Relaxed structures: BAs

One point defect at a time was put into BAs: B vacancy; B-on-As antisite; As interstitial. The perfect cell has 54 atoms. Its lattice was held, and the atoms relaxed.

A neutral B-on-As antisite in BAs (F-43m), 54-atom cell, relaxed in PBE (VASP):
{"group": "F-43m", "cell": {"a": 14.45}, "sites": [["As", "16e", 0.1667, 0.1667, 0.3333], ["As", "16e", 0.1668, 0.1668, 0.6668], ["As", "24f", 0, 0, 0.3329], ["As", "48h", 0.0004, 0.3357, 0.6643], ["B", "4a", 0, 0, 0], ["B", "4c", 0.25, 0.25, 0.25], ["B", "16e", 0.0735, 0.0735, 0.9265], ["B", "16e", 0.0833, 0.0833, 0.5833], ["B", "24g", 0.0828, 0.25, 0.75], ["B", "48h", 0.0835, 0.0835, 0.2494]]}

A neutral As interstitial in BAs (F-43m), 54-atom cell, spin-polarized, relaxed in PBE (VASP):
55
Lattice="0 7.2248 7.2248 7.2248 0 7.2248 7.2248 7.2248 0" pbc="T T T"
B 4.988 2.578 2.447
B 2.415 4.816 2.404
B 7.199 9.595 2.405
As 3.439 1.029 2.681
B 9.309 6.898 2.661
As 3.634 3.675 3.638
As 6.012 6.005 3.605
As 8.258 8.37 3.707
B 7.249 2.413 4.838
B 4.824 4.839 4.838
B 9.622 9.609 4.792
B 9.569 4.755 4.868
B 7.165 7.159 4.868
As 6.02 3.61 6.034
As 3.606 6.016 6.011
As 6.055 8.404 5.981
As 10.825 8.415 6.01
As 8.433 10.834 6.006
As 8.399 5.989 6.058
B 9.577 2.466 7.122
B 4.877 7.167 7.122
B 2.412 4.81 7.213
B 9.625 7.214 7.219
B 7.239 9.63 7.209
B 12.028 9.617 7.211
B 7.205 4.795 7.276
As 4.034 8.848 7.832
As 10.834 6.016 8.418
As 8.427 8.424 8.418
As 13.229 8.414 8.414
As 10.825 10.819 8.414
As 6.097 10.911 8.404
As 8.402 13.216 8.387
As 8.438 3.574 8.453
As 5.985 6.027 8.453
B 7.226 7.229 9.629
B 12.034 7.214 9.627
B 9.624 9.624 9.627
B 12.005 12.013 9.63
B 7.247 12.061 9.619
As 8.425 6.014 10.826
As 10.832 8.421 10.827
As 8.416 10.826 10.829
As 13.238 10.827 10.827
As 6.086 8.448 10.863
As 10.781 13.072 10.932
B 9.628 7.218 12.031
B 12.034 9.624 12.028
B 14.445 12.035 12.032
B 12.02 14.437 12.017
As 8.427 8.42 13.236
As 10.815 10.869 13.206
As 13.244 13.248 13.231
B 7.221 7.226 14.438
B 12.041 12.053 14.434
